Relaxed structures from a DFT study of S on O's site in HfO2 (P21/c); threefold O site, neutral, S relaxed off the site

They can include metastable forms, forms that only their symmetry keeps from distorting, and reference structures, such as a clean host or a free molecule. Many lattices were held, and may come from another functional.

A supercell with the defect (24 Hf, 47 O and 1 S atoms), relaxed in r2SCAN:
72
Lattice="5.95 -5.1583 -5.2013 5.95 5.1583 -5.2013 9.3195 0 5.1823" pbc="T T T"
Hf 12.779 0.18 -8.915
O 11.211 1.374 -7.932
O 11.684 -1.404 -7.754
O 8.44 0.85 -6.968
Hf 15.479 -0.307 -6.696
Hf 10.194 -0.197 -6.727
S 13.257 0.478 -6.436
Hf 7.259 -2.769 -6.268
Hf 7.273 2.368 -6.284
O 8.985 -1.714 -6.021
O 8.986 3.441 -6.017
O 15.921 1.226 -5.299
O 10.702 1.31 -5.289
O 16.474 -1.275 -5.099
O 6.201 -1.247 -5.092
O 11.265 -1.246 -5.111
O 6.209 3.913 -5.106
O 7.983 -3.426 -4.337
O 7.955 1.773 -4.341
O 12.928 1.988 -4.153
Hf 9.725 -2.357 -4.13
Hf 14.843 -2.379 -4.15
Hf 9.691 2.789 -4.092
Hf 14.777 2.79 -4.117
Hf 6.828 0.213 -3.684
Hf 11.959 0.243 -3.75
Hf 17.044 0.226 -3.68
O 13.708 -0.795 -3.513
O 18.765 -0.829 -3.453
O 8.555 -0.842 -3.429
O 8.604 4.364 -3.405
O 10.363 -3.847 -2.701
O 5.26 1.319 -2.719
O 10.342 1.301 -2.701
O 15.45 1.335 -2.721
O 5.727 -1.278 -2.503
O 10.865 -1.341 -2.526
O 15.968 -1.327 -2.514
O 10.959 3.768 -2.537
O 12.63 -4.344 -1.764
O 12.641 0.756 -1.78
O 2.447 0.864 -1.776
O 7.522 0.774 -1.75
Hf 14.398 -0.219 -1.555
Hf 4.155 -0.15 -1.528
Hf 9.298 -0.227 -1.538
Hf 11.498 -2.774 -1.087
Hf 11.541 2.295 -1.112
Hf 6.452 2.374 -1.106
Hf 6.263 -2.575 -1.007
O 13.25 -1.762 -0.875
O 8.339 3.197 -0.922
O 13.26 3.381 -0.884
O 8.111 -1.768 -0.837
O 15.017 -3.91 -0.133
O 9.959 1.203 -0.102
O 15.023 1.238 -0.138
O 4.853 1.293 -0.123
O 10.418 -1.271 0.078
O 5.272 -1.157 0.121
O 12.232 -3.403 0.814
O 12.234 1.714 0.805
O 7.115 1.815 0.84
Hf 13.947 2.776 1.048
Hf 13.944 -2.356 1.057
Hf 11.042 0.2 1.497
Hf 6.009 0.261 1.507
O 7.777 -0.722 1.712
O 12.771 -0.839 1.755
O 9.498 1.345 2.484
O 9.996 -1.337 2.687
Hf 8.433 -0.203 3.661

A supercell with the defect (48 Hf, 95 O and 1 S atoms), relaxed in r2SCAN:
144
Lattice="-4.2297 10.3166 -5.1886 -4.2297 -10.3166 -5.1886 -6.8102 0 10.3962" pbc="T T T"
Hf -7.576 0.167 -8.893
O -8.679 -1.403 -7.728
O -6.871 -4.385 -6.947
Hf -10.172 -0.192 -6.711
S -7.083 0.498 -6.434
Hf -7.959 -2.802 -6.285
Hf -8.158 2.584 -6.178
O -6.084 -1.957 -6.095
O -6.321 3.427 -5.995
O -4.481 -9.085 -5.299
O -4.437 -3.958 -5.276
O -4.431 1.224 -5.279
O -9.657 1.305 -5.265
O -4.481 6.4 -5.299
O -9.084 -1.253 -5.093
O -7.283 -3.395 -4.354
Hf -5.568 -7.515 -4.111
Hf -5.539 -2.382 -4.125
Hf -10.633 -2.344 -4.116
O -7.434 1.982 -4.139
Hf -5.589 2.8 -4.087
Hf -5.554 7.936 -4.113
Hf -8.456 -4.931 -3.687
Hf -3.34 -4.949 -3.664
Hf -8.409 0.249 -3.715
Hf -3.327 0.223 -3.659
Hf -3.346 5.35 -3.678
Hf -8.434 5.412 -3.637
O -6.674 -0.805 -3.477
O -6.726 -5.979 -3.425
O -11.8 -0.837 -3.402
O -6.669 4.409 -3.433
O -4.919 -8.938 -2.719
O -10.017 -3.816 -2.704
O -4.915 -3.811 -2.7
O -10.015 1.332 -2.678
O -4.919 1.33 -2.702
O -4.895 6.468 -2.704
O -4.459 -6.419 -2.475
O -9.492 -1.316 -2.504
O -4.404 -1.324 -2.496
O -9.504 3.836 -2.462
O -4.421 3.809 -2.497
O -7.743 -4.295 -1.78
O -2.618 -4.312 -1.763
O -2.614 0.841 -1.771
O -12.798 0.839 -1.741
O -7.73 0.791 -1.748
O -7.706 6.013 -1.747
Hf -6.04 -5.31 -1.514
Hf -11.059 -0.209 -1.511
Hf -5.982 -0.212 -1.524
Hf -5.968 4.96 -1.518
Hf -8.881 -2.765 -1.081
Hf -3.778 -2.777 -1.083
Hf -8.849 2.357 -1.087
Hf -3.78 2.362 -1.082
Hf -8.859 7.542 -1.06
O -7.145 -6.874 -0.812
O -12.221 -1.746 -0.81
O -7.129 -1.749 -0.839
O -2.042 -1.736 -0.826
O -7.123 3.414 -0.843
O -2.04 3.401 -0.834
O -7.14 8.611 -0.822
O -10.432 -3.905 -0.102
O -5.351 -3.874 -0.108
O -5.346 1.249 -0.111
O -10.424 1.251 -0.089
O -10.421 6.402 -0.089
O -5.325 6.417 -0.114
O -9.925 -6.399 0.115
O -9.927 -1.242 0.097
O -4.843 -1.236 0.103
O -9.928 3.901 0.128
O -4.84 3.916 0.1
O -4.919 -6.321 0.153
O -8.165 -8.563 0.847
O -13.229 -3.427 0.849
O -8.138 -3.419 0.826
O -3.074 -3.386 0.836
O -8.125 1.745 0.824
O -3.062 1.748 0.821
O -8.133 6.9 0.833
O -13.231 1.715 0.892
Hf -6.443 -7.526 1.124
Hf -11.498 -2.379 1.084
Hf -6.406 -2.362 1.077
Hf -11.493 2.775 1.106
Hf -6.397 2.795 1.075
Hf -9.293 -4.943 1.523
Hf -9.263 0.217 1.499
Hf -4.198 0.214 1.522
Hf -9.285 5.37 1.524
O -7.58 -6 1.806
O -12.602 -0.825 1.797
O -7.542 -0.825 1.761
O -2.465 -0.823 1.764
O -12.664 4.293 1.808
O -7.558 4.315 1.772
O -10.863 -3.855 2.505
O -5.776 -3.815 2.506
O -10.847 1.29 2.516
O -5.767 1.338 2.493
O -10.857 6.474 2.506
O -10.353 -6.504 2.725
O -10.252 -1.405 2.672
O -5.265 -1.324 2.707
O -10.365 3.806 2.718
O -5.266 3.835 2.701
O -10.354 8.974 2.717
O -8.552 -4.339 3.429
O -8.569 0.827 3.429
O -3.464 0.853 3.421
O -8.565 5.988 3.431
Hf -11.924 -5.389 3.69
Hf -6.825 -5.386 3.703
Hf -11.69 -0.319 3.712
Hf -6.832 -0.216 3.682
Hf -11.93 4.935 3.693
Hf -6.83 4.945 3.677
Hf -9.728 -7.959 4.145
Hf -9.682 -2.851 4.133
Hf -9.707 2.366 4.14
Hf -4.627 2.365 4.111
Hf -9.717 7.51 4.123
O -7.999 -6.903 4.409
O -7.971 -1.756 4.374
O -7.984 3.42 4.376
O -6.199 1.246 5.087
O -10.789 -6.434 5.332
O -10.706 -1.278 5.319
O -5.695 -1.245 5.311
O -10.808 3.899 5.304
O -10.78 9.054 5.302
O -8.963 -3.449 6.033
O -8.969 1.736 6.034
Hf -7.253 -2.37 6.285
Hf -7.249 2.791 6.283
Hf -5.066 0.213 6.723
O -8.413 -0.847 6.976
O -8.416 4.308 6.969
O -6.627 1.324 7.694
Hf -7.694 -0.22 8.875

A supercell with the defect (24 Hf, 47 O and 1 S atoms), relaxed in HSE06:
72
Lattice="5.9533 -5.1465 -5.1997 5.9533 5.1465 -5.1997 9.3196 0 5.1751" pbc="T T T"
Hf 12.786 0.175 -8.915
O 11.226 1.366 -7.935
O 11.683 -1.402 -7.754
O 8.453 0.858 -6.98
Hf 15.482 -0.311 -6.698
Hf 10.2 -0.199 -6.731
S 13.258 0.471 -6.442
Hf 7.266 -2.765 -6.265
Hf 7.279 2.36 -6.282
O 8.984 -1.701 -6.009
O 8.982 3.443 -6.004
O 15.932 1.22 -5.305
O 10.712 1.309 -5.294
O 16.473 -1.277 -5.101
O 6.197 -1.249 -5.09
O 11.265 -1.246 -5.113
O 6.205 3.9 -5.105
O 7.965 1.756 -4.355
O 7.994 -3.431 -4.348
Hf 14.846 -2.378 -4.155
O 12.938 1.975 -4.174
Hf 9.728 -2.354 -4.135
Hf 9.693 2.781 -4.098
Hf 14.783 2.782 -4.125
Hf 11.965 0.242 -3.754
Hf 6.832 0.21 -3.684
Hf 17.051 0.222 -3.683
O 13.707 -0.804 -3.509
O 8.552 -0.853 -3.421
O 18.762 -0.843 -3.445
O 8.602 4.343 -3.394
O 10.373 -3.844 -2.706
O 5.27 1.312 -2.723
O 10.353 1.294 -2.707
O 15.462 1.329 -2.729
O 5.722 -1.277 -2.502
O 10.861 -1.341 -2.529
O 15.965 -1.325 -2.517
O 10.956 3.758 -2.538
O 12.642 -4.323 -1.782
O 7.532 0.78 -1.765
O 12.652 0.764 -1.8
O 2.457 0.873 -1.791
Hf 14.4 -0.222 -1.564
Hf 4.156 -0.153 -1.532
Hf 9.3 -0.229 -1.545
Hf 11.502 -2.772 -1.091
Hf 11.545 2.287 -1.114
Hf 6.455 2.366 -1.108
Hf 6.268 -2.571 -1.006
O 13.245 -1.748 -0.868
O 8.338 3.194 -0.916
O 13.255 3.382 -0.877
O 8.11 -1.758 -0.833
O 15.029 -3.902 -0.143
O 9.97 1.198 -0.109
O 15.034 1.234 -0.148
O 4.861 1.288 -0.128
O 10.414 -1.272 0.074
O 5.267 -1.158 0.118
O 12.242 -3.411 0.794
O 12.246 1.694 0.785
O 7.124 1.796 0.824
Hf 13.946 -2.354 1.048
Hf 13.949 2.767 1.038
Hf 11.046 0.197 1.492
Hf 6.01 0.257 1.504
O 7.771 -0.734 1.718
O 12.765 -0.853 1.761
O 9.507 1.337 2.475
O 9.991 -1.335 2.681
Hf 8.433 -0.205 3.651

A supercell with the defect (24 Hf, 47 O and 1 S atoms), relaxed in PBEsol:
72
Lattice="5.9388 -5.1564 -5.1834 5.9388 5.1564 -5.1834 9.2859 0 5.1461" pbc="T T T"
Hf 12.744 0.182 -8.882
O 11.196 1.38 -7.895
O 11.666 -1.408 -7.741
O 8.421 0.833 -6.933
Hf 15.44 -0.306 -6.686
Hf 10.182 -0.206 -6.707
S 13.205 0.441 -6.385
Hf 7.256 2.359 -6.264
Hf 7.241 -2.777 -6.246
O 8.973 -1.731 -6.019
O 8.975 3.423 -6.011
O 15.872 1.223 -5.289
O 10.669 1.303 -5.271
O 11.24 -1.257 -5.106
O 16.44 -1.275 -5.102
O 6.194 -1.246 -5.085
O 6.202 3.914 -5.099
O 7.956 -3.413 -4.313
O 7.928 1.788 -4.317
Hf 14.812 -2.376 -4.15
Hf 9.703 -2.355 -4.122
O 12.889 1.998 -4.148
Hf 9.672 2.793 -4.084
Hf 14.743 2.787 -4.121
Hf 11.928 0.244 -3.754
Hf 6.808 0.218 -3.676
Hf 16.997 0.227 -3.684
O 13.681 -0.788 -3.523
O 18.727 -0.814 -3.474
O 8.541 -0.827 -3.44
O 8.584 4.379 -3.404
O 10.331 -3.844 -2.696
O 5.245 1.321 -2.705
O 10.312 1.299 -2.698
O 15.406 1.333 -2.722
O 5.719 -1.28 -2.51
O 10.843 -1.342 -2.535
O 15.933 -1.332 -2.531
O 10.932 3.766 -2.547
O 12.588 -4.359 -1.762
O 12.603 0.744 -1.785
O 2.434 0.844 -1.758
O 7.497 0.756 -1.737
Hf 14.363 -0.227 -1.57
Hf 4.153 -0.159 -1.528
Hf 9.277 -0.236 -1.544
Hf 11.462 -2.78 -1.099
Hf 11.501 2.288 -1.125
Hf 6.432 2.367 -1.109
Hf 6.243 -2.59 -1.017
O 8.098 -1.797 -0.868
O 13.218 -1.777 -0.9
O 8.324 3.184 -0.943
O 13.227 3.365 -0.911
O 14.975 1.234 -0.151
O 14.965 -3.913 -0.142
O 9.925 1.199 -0.111
O 4.837 1.285 -0.121
O 10.39 -1.271 0.057
O 5.261 -1.16 0.105
O 12.188 -3.389 0.805
O 12.19 1.724 0.795
O 7.091 1.826 0.837
Hf 13.908 -2.35 1.032
Hf 13.908 2.776 1.019
Hf 11.002 0.2 1.477
Hf 5.987 0.263 1.489
O 12.738 -0.826 1.717
O 7.759 -0.713 1.677
O 9.463 1.344 2.467
O 9.967 -1.343 2.652
Hf 8.409 -0.211 3.63
